Relaxed structures: NbTi7Si8

In NbTi7Si8, one Ti atom in 14 (site 2 of 5) was replaced by Zr or Hf. All runs used one cell of 32 atoms, in which the atoms and the lattice relaxed.

NbTi7Si8 (Pmmm), relaxed in PBE (VASP):
{"group": "Pmmm", "cell": {"a": 4.288, "b": 7.237, "c": 7.61}, "sites": [["Nb", "1e", 0, 0.5, 0], ["Si", "2s", 0.5, 0, 0.2503], ["Si", "2t", 0.5, 0.5, 0.2517], ["Si", "4u", 0, 0.2477, 0.2523], ["Ti", "1a", 0, 0, 0], ["Ti", "1c", 0, 0, 0.5], ["Ti", "1g", 0, 0.5, 0.5], ["Ti", "2o", 0.5, 0.2493, 0], ["Ti", "2p", 0.5, 0.2494, 0.5]]}

Zr substituting for Ti (site 2 of 5) in NbTi7Si8 (Pmmm), 1 in 14, relaxed in PBE (VASP):
32
Lattice="0 7.2884 4.3312 0 -7.2881 4.3306 7.6069 0.0002 4.3309" pbc="T T T"
Ti 0 -1.818 1.938
Si 1.884 -0.075 1.924
Ti 0.093 1.817 1.94
Nb 0.001 -3.638 4.104
Si 1.912 -1.807 4.099
Ti 0.006 -0.005 4.103
Ti 3.803 -0.028 4.148
Nb -0.001 3.651 4.104
Si 1.906 1.807 4.243
Zr 3.803 -5.474 6.273
Si 1.893 -3.57 6.272
Si 5.714 -3.57 6.272
Ti 0 -1.818 6.269
Ti 3.803 -1.81 6.272
Si 1.88 0.016 6.271
Si 5.726 0.016 6.271
Ti 3.803 1.822 6.272
Si 1.89 3.631 6.267
Si 5.717 3.631 6.267
Ti 3.803 5.462 6.273
Si 1.903 1.804 8.299
Si 5.704 1.804 8.299
Si 1.907 -1.804 8.433
Si 5.7 -1.804 8.433
Ti 3.803 -0.028 8.394
Ti 3.803 3.669 8.4
Si 5.695 5.482 8.431
Ti 3.803 -3.614 8.476
Si 5.701 -5.481 8.574
Si 5.723 -0.075 10.586
Ti 7.514 1.817 10.601
Ti 7.601 -0.005 12.765

Hf substituting for Ti (site 2 of 5) in NbTi7Si8 (Pmmm), 1 in 14, relaxed in PBE (VASP):
32
Lattice="0 7.2799 4.3261 0 -7.2798 4.3258 7.606 0.0001 4.326" pbc="T T T"
Si 1.873 -0.059 1.95
Ti 0.063 1.82 1.955
Si 1.897 -1.798 4.113
Ti 3.789 -0.018 4.153
Si 1.895 1.809 4.233
Hf 3.789 -5.461 6.28
Si 1.881 -3.572 6.28
Si 5.698 -3.572 6.28
Ti 3.789 -1.801 6.28
Ti 7.593 -1.811 6.281
Si 1.87 0.02 6.28
Si 5.709 0.02 6.28
Ti 3.789 1.823 6.28
Si 1.88 3.632 6.281
Si 5.699 3.632 6.281
Ti 3.789 5.459 6.281
Si 1.895 1.808 8.327
Si 5.684 1.808 8.327
Nb 7.593 -3.63 8.444
Si 1.896 -1.798 8.444
Si 5.683 -1.798 8.444
Ti 3.789 -0.018 8.407
Ti 7.593 0.001 8.444
Nb 7.592 3.65 8.444
Ti 3.789 3.668 8.409
Si 5.682 5.482 8.439
Ti 3.789 -3.611 8.478
Si 5.684 -5.471 8.559
Ti 7.592 -1.811 10.607
Si 5.706 -0.059 10.602
Ti 7.516 1.82 10.607
Ti 7.591 0.001 12.77
